Relaxed structures: AgCd

In AgCd, a fraction x of the Cd atoms was replaced by Li. Every composition used one cell of 6 atoms with 3 of these sites, and the atoms and the lattice relaxed.

AgCd (R-3m), relaxed in PBEsol (VASP):
{"group": "R-3m", "cell": {"a": 4.681, "c": 5.753}, "sites": [["Ag", "3a", 0, 0, 0], ["Cd", "3b", 0, 0, 0.5]]}

AgCd (R-3m), relaxed in LDA (SIESTA):
{"group": "R-3m", "cell": {"a": 4.611, "c": 5.67}, "sites": [["Ag", "3a", 0, 0, 0], ["Cd", "3b", 0, 0, 0.5]]}

Ag3LiCd2 (P-3m1), relaxed in LDA (SIESTA):
{"group": "P-3m1", "cell": {"a": 4.545, "c": 5.557}, "sites": [["Ag", "1a", 0, 0, 0], ["Ag", "2d", "1/3", "2/3", 0.6579], ["Cd", "2d", "1/3", "2/3", 0.167], ["Li", "1b", 0, 0, 0.5]]}

Ag3Li2Cd (P-3m1), relaxed in LDA (SIESTA):
{"group": "P-3m1", "cell": {"a": 4.422, "c": 5.463}, "sites": [["Ag", "1b", 0, 0, 0.5], ["Ag", "2d", "1/3", "2/3", 0.2109], ["Cd", "1a", 0, 0, 0], ["Li", "2d", "1/3", "2/3", 0.6979]]}

AgLi (R-3m), relaxed in PBEsol (VASP):
{"group": "R-3m", "cell": {"a": 4.394, "c": 5.387}, "sites": [["Ag", "3a", 0, 0, 0], ["Li", "3b", 0, 0, 0.5]]}

AgLi (R-3m), relaxed in LDA (SIESTA):
{"group": "R-3m", "cell": {"a": 4.307, "c": 5.287}, "sites": [["Ag", "3a", 0, 0, 0], ["Li", "3b", 0, 0, 0.5]]}
